Relaxed structures: SrNaIn2

Superlattices of SrNaIn2 and SrNaHg2 were built with (001) interfaces. Each has n planes of In and then n of Hg, and n was varied. Each stands free: its atoms and lattice relaxed, so the two kinds of layer share one in-plane lattice. The two pure crystals are given unstrained, in the same structure.

SrNaIn2 (Fm-3m), unstable to distortion according to a learned potential, relaxed in r2SCAN:
{"group": "Fm-3m", "cell": {"a": 7.809}, "sites": [["In", "8c", 0.25, 0.25, 0.25], ["Na", "4b", 0, 0, 0.5], ["Sr", "4a", 0, 0, 0]]}

SrNaInHg (P4/nmm), 1 + 1 superlattice, unstable to distortion according to a learned potential, relaxed in PBE:
{"group": "P4/nmm", "origin": 2, "cell": {"a": 5.438, "c": 8.174}, "sites": [["Hg", "2a", 0.25, 0.75, 0], ["In", "2b", 0.25, 0.75, 0.5], ["Na", "2c", 0.25, 0.25, 0.7494], ["Sr", "2c", 0.25, 0.25, 0.2406]]}

SrNaInHg (P4/mmm), 2 + 2 superlattice, unstable to distortion according to a learned potential, relaxed in PBE:
{"group": "P4/mmm", "cell": {"a": 5.492, "c": 15.991}, "sites": [["Hg", "4i", 0, 0.5, 0.1246], ["In", "4i", 0, 0.5, 0.3774], ["Na", "1a", 0, 0, 0], ["Na", "1b", 0, 0, 0.5], ["Na", "2h", 0.5, 0.5, 0.2505], ["Sr", "1c", 0.5, 0.5, 0], ["Sr", "1d", 0.5, 0.5, 0.5], ["Sr", "2g", 0, 0, 0.2458]]}

SrNaHg2 (Fm-3m), relaxed in r2SCAN:
{"group": "Fm-3m", "cell": {"a": 7.683}, "sites": [["Hg", "8c", 0.25, 0.25, 0.25], ["Na", "4b", 0, 0, 0.5], ["Sr", "4a", 0, 0, 0]]}

SrNaHg2 (Fm-3m), relaxed in PBE:
{"group": "Fm-3m", "cell": {"a": 7.802}, "sites": [["Hg", "8c", 0.25, 0.25, 0.25], ["Na", "4b", 0, 0, 0.5], ["Sr", "4a", 0, 0, 0]]}
